Relaxed structures: Mg5GaSn

In Mg5GaSn, one Ga atom in 8 was replaced by Si, Cd or In. All runs used one cell of 56 atoms, in which the atoms and the lattice relaxed.

Mg5GaSn (P4/mmm), relaxed in SG4 (VASP):
{"group": "P4/mmm", "cell": {"a": 4.613, "c": 7.202}, "sites": [["Ga", "1b", 0, 0, 0.5], ["Mg", "1a", 0, 0, 0], ["Mg", "4i", 0, 0.5, 0.2891], ["Sn", "1c", 0.5, 0.5, 0]]}

Mg5GaSn (P4/mmm), relaxed in HSE06 (our DFT code):
{"group": "P4/mmm", "cell": {"a": 4.661, "c": 7.173}, "sites": [["Ga", "1b", 0, 0, 0.5], ["Mg", "1a", 0, 0, 0], ["Mg", "4i", 0, 0.5, 0.2887], ["Sn", "1c", 0.5, 0.5, 0]]}

Mg5GaSn (P4/mmm), relaxed in HISS (our DFT code):
{"group": "P4/mmm", "cell": {"a": 4.652, "c": 7.167}, "sites": [["Ga", "1b", 0, 0, 0.5], ["Mg", "1a", 0, 0, 0], ["Mg", "4i", 0, 0.5, 0.2891], ["Sn", "1c", 0.5, 0.5, 0]]}

Si substituting for Ga in Mg5GaSn (P4/mmm), 1 in 8, relaxed in r2SCAN (our DFT code):
{"group": "I4/mmm", "cell": {"a": 13.079, "c": 14.411}, "sites": [["Ga", "2a", 0, 0, 0], ["Ga", "4c", 0, 0.5, 0], ["Ga", "8h", 0.2487, 0.2487, 0.5], ["Mg", "4d", 0, 0.5, 0.25], ["Mg", "4e", 0, 0, 0.2474], ["Mg", "8f", 0.25, 0.25, 0.25], ["Mg", "16m", 0.1247, 0.1247, 0.3933], ["Mg", "16m", 0.1257, 0.1257, 0.1054], ["Mg", "32o", 0.1247, 0.3747, 0.3945], ["Si", "2b", 0, 0, 0.5], ["Sn", "16n", 0, 0.2494, 0.2503]]}

Si substituting for Ga in Mg5GaSn (P4/mmm), 1 in 8, relaxed in PBEsol (our DFT code):
{"group": "I4/mmm", "cell": {"a": 13.038, "c": 14.444}, "sites": [["Ga", "2a", 0, 0, 0], ["Ga", "4c", 0, 0.5, 0], ["Ga", "8h", 0.2487, 0.2487, 0.5], ["Mg", "4d", 0, 0.5, 0.25], ["Mg", "4e", 0, 0, 0.2476], ["Mg", "8f", 0.25, 0.25, 0.25], ["Mg", "16m", 0.1245, 0.1245, 0.3939], ["Mg", "16m", 0.1256, 0.1256, 0.1052], ["Mg", "32o", 0.1247, 0.3746, 0.3945], ["Si", "2b", 0, 0, 0.5], ["Sn", "16n", 0, 0.2494, 0.2504]]}

Si substituting for Ga in Mg5GaSn (P4/mmm), 1 in 8, relaxed in SG4 (VASP):
{"group": "I4/mmm", "cell": {"a": 13.015, "c": 14.442}, "sites": [["Ga", "2a", 0, 0, 0], ["Ga", "4c", 0, 0.5, 0], ["Ga", "8h", 0.2487, 0.2487, 0.5], ["Mg", "4d", 0, 0.5, 0.25], ["Mg", "4e", 0, 0, 0.2475], ["Mg", "8f", 0.25, 0.25, 0.25], ["Mg", "16m", 0.1243, 0.1243, 0.3942], ["Mg", "16m", 0.1256, 0.1256, 0.1049], ["Mg", "32o", 0.1247, 0.3746, 0.3947], ["Si", "2b", 0, 0, 0.5], ["Sn", "16n", 0, 0.2494, 0.2503]]}

Si substituting for Ga in Mg5GaSn (P4/mmm), 1 in 8, relaxed in HSE06 (our DFT code):
{"group": "I4/mmm", "cell": {"a": 13.124, "c": 14.454}, "sites": [["Ga", "2a", 0, 0, 0], ["Ga", "4c", 0, 0.5, 0], ["Ga", "8h", 0.2485, 0.2485, 0.5], ["Mg", "4d", 0, 0.5, 0.25], ["Mg", "4e", 0, 0, 0.2469], ["Mg", "8f", 0.25, 0.25, 0.25], ["Mg", "16m", 0.1243, 0.1243, 0.3936], ["Mg", "16m", 0.1258, 0.1258, 0.1053], ["Mg", "32o", 0.1246, 0.3746, 0.3946], ["Si", "2b", 0, 0, 0.5], ["Sn", "16n", 0, 0.2492, 0.2505]]}

Cd substituting for Ga in Mg5GaSn (P4/mmm), 1 in 8, relaxed in r2SCAN (our DFT code):
{"group": "I4/mmm", "cell": {"a": 13.186, "c": 14.28}, "sites": [["Cd", "2b", 0, 0, 0.5], ["Ga", "2a", 0, 0, 0], ["Ga", "4c", 0, 0.5, 0], ["Ga", "8h", 0.248, 0.248, 0], ["Mg", "4d", 0, 0.5, 0.25], ["Mg", "4e", 0, 0, 0.2548], ["Mg", "8f", 0.25, 0.25, 0.25], ["Mg", "16m", 0.1241, 0.1241, 0.1067], ["Mg", "16m", 0.1275, 0.1275, 0.3938], ["Mg", "32o", 0.1245, 0.3745, 0.1059], ["Sn", "16n", 0, 0.251, 0.2496]]}

Cd substituting for Ga in Mg5GaSn (P4/mmm), 1 in 8, relaxed in PBEsol (our DFT code):
{"group": "I4/mmm", "cell": {"a": 13.172, "c": 14.259}, "sites": [["Cd", "2b", 0, 0, 0.5], ["Ga", "2a", 0, 0, 0], ["Ga", "4c", 0, 0.5, 0], ["Ga", "8h", 0.2481, 0.2481, 0], ["Mg", "4d", 0, 0.5, 0.25], ["Mg", "4e", 0, 0, 0.2542], ["Mg", "8f", 0.25, 0.25, 0.25], ["Mg", "16m", 0.1241, 0.1241, 0.1067], ["Mg", "16m", 0.1273, 0.1273, 0.3937], ["Mg", "32o", 0.1246, 0.3745, 0.106], ["Sn", "16n", 0, 0.2508, 0.2498]]}

Cd substituting for Ga in Mg5GaSn (P4/mmm), 1 in 8, relaxed in SG4 (VASP):
{"group": "I4/mmm", "cell": {"a": 13.148, "c": 14.27}, "sites": [["Cd", "2b", 0, 0, 0.5], ["Ga", "2a", 0, 0, 0], ["Ga", "4c", 0, 0.5, 0], ["Ga", "8h", 0.2481, 0.2481, 0], ["Mg", "4d", 0, 0.5, 0.25], ["Mg", "4e", 0, 0, 0.254], ["Mg", "8f", 0.25, 0.25, 0.25], ["Mg", "16m", 0.1241, 0.1241, 0.1065], ["Mg", "16m", 0.1274, 0.1274, 0.3937], ["Mg", "32o", 0.1246, 0.3745, 0.1058], ["Sn", "16n", 0, 0.2509, 0.2497]]}

Cd substituting for Ga in Mg5GaSn (P4/mmm), 1 in 8, relaxed in HSE06 (our DFT code):
{"group": "I4/mmm", "cell": {"a": 13.25, "c": 14.295}, "sites": [["Cd", "2b", 0, 0, 0.5], ["Ga", "2a", 0, 0, 0], ["Ga", "4c", 0, 0.5, 0], ["Ga", "8h", 0.2478, 0.2478, 0], ["Mg", "4d", 0, 0.5, 0.25], ["Mg", "4e", 0, 0, 0.255], ["Mg", "8f", 0.25, 0.25, 0.25], ["Mg", "16m", 0.1239, 0.1239, 0.1067], ["Mg", "16m", 0.1274, 0.1274, 0.3939], ["Mg", "32o", 0.1245, 0.3745, 0.1058], ["Sn", "16n", 0, 0.2511, 0.2496]]}

In substituting for Ga in Mg5GaSn (P4/mmm), 1 in 8, relaxed in r2SCAN (our DFT code):
{"group": "I4/mmm", "cell": {"a": 13.183, "c": 14.336}, "sites": [["Ga", "2a", 0, 0, 0], ["Ga", "4c", 0, 0.5, 0], ["Ga", "8h", 0.248, 0.248, 0], ["In", "2b", 0, 0, 0.5], ["Mg", "4d", 0, 0.5, 0.25], ["Mg", "4e", 0, 0, 0.2532], ["Mg", "8f", 0.25, 0.25, 0.25], ["Mg", "16m", 0.1242, 0.1242, 0.1063], ["Mg", "16m", 0.1293, 0.1293, 0.3922], ["Mg", "32o", 0.1243, 0.3746, 0.1058], ["Sn", "16n", 0, 0.2507, 0.2499]]}

In substituting for Ga in Mg5GaSn (P4/mmm), 1 in 8, relaxed in PBEsol (our DFT code):
{"group": "I4/mmm", "cell": {"a": 13.178, "c": 14.302}, "sites": [["Ga", "2a", 0, 0, 0], ["Ga", "4c", 0, 0.5, 0], ["Ga", "8h", 0.248, 0.248, 0], ["In", "2b", 0, 0, 0.5], ["Mg", "4d", 0, 0.5, 0.25], ["Mg", "4e", 0, 0, 0.2531], ["Mg", "8f", 0.25, 0.25, 0.25], ["Mg", "16m", 0.1242, 0.1242, 0.1066], ["Mg", "16m", 0.1292, 0.1292, 0.3919], ["Mg", "32o", 0.1243, 0.3746, 0.1059], ["Sn", "16n", 0, 0.2507, 0.25]]}

In substituting for Ga in Mg5GaSn (P4/mmm), 1 in 8, relaxed in SG4 (VASP):
{"group": "I4/mmm", "cell": {"a": 13.146, "c": 14.331}, "sites": [["Ga", "2a", 0, 0, 0], ["Ga", "4c", 0, 0.5, 0], ["Ga", "8h", 0.248, 0.248, 0], ["In", "2b", 0, 0, 0.5], ["Mg", "4d", 0, 0.5, 0.25], ["Mg", "4e", 0, 0, 0.2531], ["Mg", "8f", 0.25, 0.25, 0.25], ["Mg", "16m", 0.1242, 0.1242, 0.1063], ["Mg", "16m", 0.1292, 0.1292, 0.3922], ["Mg", "32o", 0.1243, 0.3746, 0.1057], ["Sn", "16n", 0, 0.2507, 0.25]]}

In substituting for Ga in Mg5GaSn (P4/mmm), 1 in 8, relaxed in HSE06 (our DFT code):
{"group": "I4/mmm", "cell": {"a": 13.276, "c": 14.284}, "sites": [["Ga", "2a", 0, 0, 0], ["Ga", "4c", 0, 0.5, 0], ["Ga", "8h", 0.2481, 0.2481, 0], ["In", "2b", 0, 0, 0.5], ["Mg", "4d", 0, 0.5, 0.25], ["Mg", "4e", 0, 0, 0.2532], ["Mg", "8f", 0.25, 0.25, 0.25], ["Mg", "16m", 0.1241, 0.1241, 0.1064], ["Mg", "16m", 0.1291, 0.1291, 0.3921], ["Mg", "32o", 0.1244, 0.3746, 0.1059], ["Sn", "16n", 0, 0.2507, 0.2498]]}

In substituting for Ga in Mg5GaSn (P4/mmm), 1 in 8, relaxed in HISS (our DFT code):
{"group": "I4/mmm", "cell": {"a": 13.251, "c": 14.274}, "sites": [["Ga", "2a", 0, 0, 0], ["Ga", "4c", 0, 0.5, 0], ["Ga", "8h", 0.2481, 0.2481, 0], ["In", "2b", 0, 0, 0.5], ["Mg", "4d", 0, 0.5, 0.25], ["Mg", "4e", 0, 0, 0.2532], ["Mg", "8f", 0.25, 0.25, 0.25], ["Mg", "16m", 0.1242, 0.1242, 0.1061], ["Mg", "16m", 0.1292, 0.1292, 0.3923], ["Mg", "32o", 0.1244, 0.3745, 0.1057], ["Sn", "16n", 0, 0.2508, 0.2498]]}
